Hexagonal Nb4InAlC2 from first principles

This crystal was derived from Nb4InGaC2 (P-6m2) by replacing Ga by Al.

We optimised the atoms and lattice with plane-wave r2SCAN in our DFT code, keeping the symmetry. For comparison we relaxed it with PBEsol (our DFT code) and the machine-learned potential MACE-MPA-0.

Computing times, on virtual CPUs of a shared AMD EPYC server
Method | k-points | One run
r2SCAN (our DFT code) | 13×13×3 | 60 s on 1 CPU
PBEsol (our DFT code) | 13×13×3 | 19 s on 1 CPU
SCAN (VASP) | 13×13×3 | not given
HSE06 (our DFT code) | 11×11×3 | 34 s on 6 CPUs
HISS (our DFT code) | 11×11×3 | 37 s on 6 CPUs
MACE-MPA-0 | n/a | under 1 s on 1 CPU
One run is the wall time to compute the 8-atom cell from scratch, at fixed geometry with those k-points, plus any analysis of its bands, orbitals and charges, which differs between methods.

The formation energy's elemental references include diamond-cubic C. The resistivity is only the part that phonons cause in a perfect, ordered crystal, by the Boltzmann equation with harmonic phonons and no thermal expansion. In tests, half of 74 compounds measured 1.1 to 2 times r2SCAN's value, or 1.2 to 2.1 times PBEsol's, in part from their defects. A quarter measured more, carbides often several times as much, and a few about a third less than was computed. The mean over directions is the inverse of the mean conductivity, and is near a polycrystal's value.

The crystal is hexagonal (P-6m2). Its primitive cell in extended XYZ format, in Å:
8
Lattice="3.1399 0 0 -1.57 2.7192 0 0 0 14.2196" pbc="T T T"
C 1.57 0.906 3.651
C 1.57 0.906 10.569
Al 0 1.813 7.11
Nb 0 0 4.884
Nb 0 0 9.336
Nb 0 1.813 2.435
Nb 0 1.813 11.785
In 0 0 0

Method | Formation energy (eV/atom) | Volume per atom (Å³) | Resistivity from phonons at 300 K (mean over directions), in μΩ cm | Bulk modulus (GPa)
r2SCAN | −0.585 | 15.18 | 23.9 | n/a
PBEsol | −0.549 | 14.90 | 20.3 | 180
MACE-MPA-0 | −0.505 | 15.54 | n/a | 156

It has no band gap in r2SCAN, and the states at the Fermi level are mainly Nb d. It has none in HSE06 or HISS either.

At 0 K, r2SCAN finds no imaginary vibration in a supercell of 400 atoms.